Relaxed structures: N

In pure N, every N atom was replaced by P or As. Each began in the structure of N, and the atoms and the lattice relaxed within its symmetry.

N (Pa-3), relaxed in LDA (GPAW):
{"group": "Pa-3", "cell": {"a": 5.115}, "sites": [["N", "8c", 0.0618, 0.0618, 0.0618]]}

N (Pa-3), relaxed in vdW-DF2 (SIESTA):
{"group": "Pa-3", "cell": {"a": 5.254}, "sites": [["N", "8c", 0.0626, 0.0626, 0.0626]]}

P (Pm-3m), unstable to distortion according to a learned potential, relaxed in vdW-DF2 (SIESTA):
{"group": "Pm-3m", "cell": {"a": 2.577}, "sites": [["P", "1b", 0.5, 0.5, 0.5]]}

As (Pm-3m), unstable to distortion according to a learned potential, relaxed in LDA (GPAW):
{"group": "Pm-3m", "cell": {"a": 2.683}, "sites": [["As", "1b", 0.5, 0.5, 0.5]]}

As (Pm-3m), unstable to distortion according to a learned potential, relaxed in vdW-DF2 (SIESTA):
{"group": "Pm-3m", "cell": {"a": 2.894}, "sites": [["As", "1b", 0.5, 0.5, 0.5]]}
